Relaxed structures: Cs2TiWCl6

In Cs2TiWCl6, every Ti atom was replaced by Zr or Hf. Each began in the structure of Cs2TiWCl6, and the atoms and the lattice relaxed within its symmetry.

Cs2ZrWCl6 (P-3m1), held on the lattice of Cs2TiWCl6, relaxed in PBE (VASP):
{"group": "P-3m1", "cell": {"a": 7.897, "c": 5.235}, "sites": [["Cl", "6i", 0.1636, 0.3271, 0.2649], ["Cs", "2d", "1/3", "2/3", 0.7609], ["W", "1b", 0, 0, 0.5], ["Zr", "1a", 0, 0, 0]]}
